Relaxed structures: BaPd3Ge

In BaPd3Ge, one Ge atom in 6 was replaced by Si, Ga or As. All runs used one cell of 30 atoms, in which the atoms and the lattice relaxed.

Si substituting for Ge in BaPd3Ge (Imma), 1 in 6, relaxed in r2SCAN:
{"group": "C2/m", "cell": {"a": 12.259, "b": 17.361, "c": 7.977, "beta": 130.06}, "sites": [["Ba", "4i", 0.2489, 0, 0.6945], ["Ba", "8j", 0.2488, 0.3325, 0.6933], ["Ge", "2d", 0, 0.5, 0.5], ["Ge", "4g", 0, 0.3338, 0], ["Ge", "4h", 0, 0.1652, 0.5], ["Pd", "4i", 0.2462, 0, 0.144], ["Pd", "8j", 0.0324, 0.0828, 0.7899], ["Pd", "8j", 0.0345, 0.2498, 0.7849], ["Pd", "8j", 0.0365, 0.4171, 0.7858], ["Pd", "8j", 0.2491, 0.1659, 0.8602], ["Si", "2a", 0, 0, 0]]}

Si substituting for Ge in BaPd3Ge (Imma), 1 in 6, relaxed in PBEsol:
{"group": "C2/m", "cell": {"a": 12.166, "b": 17.101, "c": 7.971, "beta": 130.41}, "sites": [["Ba", "4i", 0.2489, 0, 0.6978], ["Ba", "8j", 0.249, 0.3324, 0.6967], ["Ge", "2d", 0, 0.5, 0.5], ["Ge", "4g", 0, 0.3338, 0], ["Ge", "4h", 0, 0.165, 0.5], ["Pd", "4i", 0.2464, 0, 0.1371], ["Pd", "8j", 0.0283, 0.0831, 0.786], ["Pd", "8j", 0.0305, 0.25, 0.7805], ["Pd", "8j", 0.0324, 0.417, 0.7816], ["Pd", "8j", 0.2491, 0.1659, 0.8672], ["Si", "2a", 0, 0, 0]]}

Si substituting for Ge in BaPd3Ge (Imma), 1 in 6, relaxed in r2SCAN+rVV10:
{"group": "C2/m", "cell": {"a": 12.202, "b": 17.236, "c": 7.961, "beta": 130.2}, "sites": [["Ba", "4i", 0.249, 0, 0.6941], ["Ba", "8j", 0.2488, 0.3325, 0.6928], ["Ge", "2d", 0, 0.5, 0.5], ["Ge", "4g", 0, 0.3338, 0], ["Ge", "4h", 0, 0.1651, 0.5], ["Pd", "4i", 0.2464, 0, 0.1418], ["Pd", "8j", 0.0309, 0.0829, 0.7883], ["Pd", "8j", 0.0329, 0.2499, 0.7831], ["Pd", "8j", 0.0348, 0.417, 0.7841], ["Pd", "8j", 0.2492, 0.1659, 0.8624], ["Si", "2a", 0, 0, 0]]}

Si substituting for Ge in BaPd3Ge (Imma), 1 in 6, relaxed in HSE06:
{"group": "C2/m", "cell": {"a": 12.226, "b": 17.584, "c": 7.887, "beta": 129.64}, "sites": [["Ba", "4i", 0.2488, 0, 0.699], ["Ba", "8j", 0.2489, 0.3325, 0.6975], ["Ge", "2d", 0, 0.5, 0.5], ["Ge", "4g", 0, 0.3339, 0], ["Ge", "4h", 0, 0.1651, 0.5], ["Pd", "4i", 0.2459, 0, 0.1503], ["Pd", "8j", 0.0323, 0.0826, 0.7903], ["Pd", "8j", 0.0344, 0.2498, 0.7848], ["Pd", "8j", 0.0367, 0.4171, 0.7858], ["Pd", "8j", 0.2491, 0.166, 0.8543], ["Si", "2a", 0, 0, 0]]}

Ga substituting for Ge in BaPd3Ge (Imma), 1 in 6, relaxed in r2SCAN:
{"group": "C2/m", "cell": {"a": 12.341, "b": 17.267, "c": 8.099, "beta": 130.73}, "sites": [["Ba", "4i", 0.2482, 0.5, 0.1948], ["Ba", "8j", 0.2483, 0.1657, 0.1959], ["Ga", "2a", 0, 0, 0], ["Ge", "2d", 0, 0.5, 0.5], ["Ge", "4g", 0, 0.3336, 0], ["Ge", "4h", 0, 0.1687, 0.5], ["Pd", "4i", 0.2494, 0, 0.3699], ["Pd", "8j", 0.0301, 0.4161, 0.2809], ["Pd", "8j", 0.0317, 0.2498, 0.2811], ["Pd", "8j", 0.0319, 0.0817, 0.2886], ["Pd", "8j", 0.2497, 0.3331, 0.3634]]}

Ga substituting for Ge in BaPd3Ge (Imma), 1 in 6, relaxed in PBEsol:
{"group": "C2/m", "cell": {"a": 12.243, "b": 17.012, "c": 8.086, "beta": 131.02}, "sites": [["Ba", "4i", 0.2487, 0.5, 0.198], ["Ba", "8j", 0.2482, 0.1656, 0.199], ["Ga", "2a", 0, 0, 0], ["Ge", "2d", 0, 0.5, 0.5], ["Ge", "4g", 0, 0.3335, 0], ["Ge", "4h", 0, 0.1687, 0.5], ["Pd", "4i", 0.2497, 0, 0.3769], ["Pd", "8j", 0.0265, 0.4163, 0.277], ["Pd", "8j", 0.0279, 0.2498, 0.2772], ["Pd", "8j", 0.0281, 0.0819, 0.2845], ["Pd", "8j", 0.2497, 0.3332, 0.37]]}

Ga substituting for Ge in BaPd3Ge (Imma), 1 in 6, relaxed in r2SCAN+rVV10:
{"group": "C2/m", "cell": {"a": 12.281, "b": 17.141, "c": 8.081, "beta": 130.87}, "sites": [["Ba", "4i", 0.2483, 0.5, 0.1948], ["Ba", "8j", 0.2483, 0.1657, 0.1955], ["Ga", "2a", 0, 0, 0], ["Ge", "2d", 0, 0.5, 0.5], ["Ge", "4g", 0, 0.3336, 0], ["Ge", "4h", 0, 0.1687, 0.5], ["Pd", "4i", 0.2494, 0, 0.3718], ["Pd", "8j", 0.0286, 0.4162, 0.2794], ["Pd", "8j", 0.03, 0.2498, 0.2792], ["Pd", "8j", 0.0301, 0.0819, 0.2864], ["Pd", "8j", 0.2498, 0.3331, 0.3657]]}

Ga substituting for Ge in BaPd3Ge (Imma), 1 in 6, relaxed in HSE06:
{"group": "C2/m", "cell": {"a": 12.296, "b": 17.491, "c": 8.022, "beta": 130.32}, "sites": [["Ba", "4i", 0.2473, 0.5, 0.198], ["Ba", "8j", 0.248, 0.1655, 0.2006], ["Ga", "2a", 0, 0, 0], ["Ge", "2d", 0, 0.5, 0.5], ["Ge", "4g", 0, 0.3336, 0], ["Ge", "4h", 0, 0.1692, 0.5], ["Pd", "4i", 0.2495, 0, 0.3662], ["Pd", "8j", 0.0294, 0.4158, 0.2805], ["Pd", "8j", 0.0313, 0.2498, 0.2805], ["Pd", "8j", 0.0314, 0.0814, 0.2903], ["Pd", "8j", 0.2497, 0.3331, 0.3576]]}

As substituting for Ge in BaPd3Ge (Imma), 1 in 6, relaxed in r2SCAN:
{"group": "C2/m", "cell": {"a": 12.362, "b": 17.354, "c": 8.006, "beta": 130.36}, "sites": [["As", "2a", 0, 0, 0], ["Ba", "4i", 0.248, 0, 0.6943], ["Ba", "8j", 0.2499, 0.1668, 0.3034], ["Ge", "2d", 0, 0.5, 0.5], ["Ge", "4g", 0, 0.3329, 0], ["Ge", "4h", 0, 0.1655, 0.5], ["Pd", "4i", 0.2485, 0.5, 0.8582], ["Pd", "8j", 0.034, 0.0858, 0.7873], ["Pd", "8j", 0.0345, 0.4171, 0.7856], ["Pd", "8j", 0.0349, 0.251, 0.7825], ["Pd", "8j", 0.25, 0.1665, 0.8584]]}

As substituting for Ge in BaPd3Ge (Imma), 1 in 6, relaxed in PBEsol:
{"group": "C2/m", "cell": {"a": 12.26, "b": 17.087, "c": 8.001, "beta": 130.67}, "sites": [["As", "2a", 0, 0, 0], ["Ba", "4i", 0.2483, 0, 0.698], ["Ba", "8j", 0.2498, 0.3331, 0.6996], ["Ge", "2d", 0, 0.5, 0.5], ["Ge", "4g", 0, 0.3326, 0], ["Ge", "4h", 0, 0.165, 0.5], ["Pd", "4i", 0.2487, 0.5, 0.8648], ["Pd", "8j", 0.0303, 0.0853, 0.784], ["Pd", "8j", 0.0306, 0.417, 0.7816], ["Pd", "8j", 0.0308, 0.2508, 0.7784], ["Pd", "8j", 0.25, 0.3335, 0.134]]}

As substituting for Ge in BaPd3Ge (Imma), 1 in 6, relaxed in r2SCAN+rVV10:
{"group": "C2/m", "cell": {"a": 12.303, "b": 17.22, "c": 7.997, "beta": 130.53}, "sites": [["As", "2a", 0, 0, 0], ["Ba", "4i", 0.2481, 0, 0.8023], ["Ba", "8j", 0.25, 0.1668, 0.1962], ["Ge", "2d", 0, 0.5, 0.5], ["Ge", "4g", 0, 0.3328, 0], ["Ge", "4h", 0, 0.1654, 0.5], ["Pd", "4i", 0.2485, 0.5, 0.6362], ["Pd", "8j", 0.0322, 0.0856, 0.279], ["Pd", "8j", 0.0326, 0.4171, 0.2814], ["Pd", "8j", 0.033, 0.2509, 0.2854], ["Pd", "8j", 0.25, 0.1665, 0.6389]]}

As substituting for Ge in BaPd3Ge (Imma), 1 in 6, relaxed in HSE06:
{"group": "C2/m", "cell": {"a": 12.313, "b": 17.617, "c": 7.887, "beta": 129.72}, "sites": [["As", "2a", 0, 0, 0], ["Ba", "4i", 0.247, 0, 0.6975], ["Ba", "8j", 0.2499, 0.1669, 0.2995], ["Ge", "2d", 0, 0.5, 0.5], ["Ge", "4g", 0, 0.3331, 0], ["Ge", "4h", 0, 0.1654, 0.5], ["Pd", "4i", 0.2488, 0.5, 0.8494], ["Pd", "8j", 0.0343, 0.0866, 0.7897], ["Pd", "8j", 0.0356, 0.4176, 0.7872], ["Pd", "8j", 0.0358, 0.2516, 0.782], ["Pd", "8j", 0.2498, 0.1664, 0.8507]]}
